Relaxed structures: NbWS3Te

A uniaxial stress strained NbWS3Te along [001]. Positive strain is tensile. Indices refer to the conventional cell of the ordered crystal (Pmm2). The atoms and the rest of the lattice relaxed, so that the only stress is the imposed one.

NbWS3Te (Pmm2), +0.8% uniaxial strain along [001], relaxed in PBE+D3(BJ) (GPAW):
{"group": "Pmm2", "cell": {"a": 3.288, "b": 12.565, "c": 5.714}, "sites": [["Nb", "1a", 0, 0, 0.1719], ["Nb", "1d", 0.5, 0.5, 0.3211], ["S", "2g", 0, 0.1207, 0.8294], ["S", "2g", 0, 0.3745, 0.1637], ["S", "2h", 0.5, 0.124, 0.3387], ["Te", "2h", 0.5, 0.347, 0.6684], ["W", "1b", 0, 0.5, 0.8438], ["W", "1c", 0.5, 0, 0.6628]]}

NbWS3Te (Pmm2), +1.6% uniaxial strain along [001], relaxed in PBE+D3(BJ) (GPAW):
{"group": "Pmm2", "cell": {"a": 3.283, "b": 12.531, "c": 5.759}, "sites": [["Nb", "1a", 0, 0, 0.1712], ["Nb", "1d", 0.5, 0.5, 0.3144], ["S", "2g", 0, 0.1208, 0.8292], ["S", "2g", 0, 0.373, 0.1644], ["S", "2h", 0.5, 0.1239, 0.3389], ["Te", "2h", 0.5, 0.3486, 0.6678], ["W", "1b", 0, 0.5, 0.8514], ["W", "1c", 0.5, 0, 0.6626]]}

NbWS3Te (Pmm2), +2.4% uniaxial strain along [001], relaxed in PBE+D3(BJ) (GPAW):
{"group": "Pmm2", "cell": {"a": 3.29, "b": 12.472, "c": 5.805}, "sites": [["Nb", "1a", 0, 0, 0.17], ["Nb", "1d", 0.5, 0.5, 0.3113], ["S", "2g", 0, 0.1209, 0.828], ["S", "2g", 0, 0.3718, 0.1656], ["S", "2h", 0.5, 0.1239, 0.3385], ["Te", "2h", 0.5, 0.3503, 0.6679], ["W", "1b", 0, 0.5, 0.8571], ["W", "1c", 0.5, 0, 0.6617]]}

NbWS3Te (Pmm2), +2.4% uniaxial strain along [001], other dimensions held, relaxed in PBE+D3(BJ) (GPAW):
{"group": "Pmm2", "cell": {"a": 3.295, "b": 12.591, "c": 5.805}, "sites": [["Nb", "1a", 0, 0, 0.1705], ["Nb", "1d", 0.5, 0.5, 0.3111], ["S", "2g", 0, 0.1199, 0.8284], ["S", "2g", 0, 0.3732, 0.1651], ["S", "2h", 0.5, 0.1228, 0.339], ["Te", "2h", 0.5, 0.3513, 0.6675], ["W", "1b", 0, 0.5, 0.856], ["W", "1c", 0.5, 0, 0.6623]]}
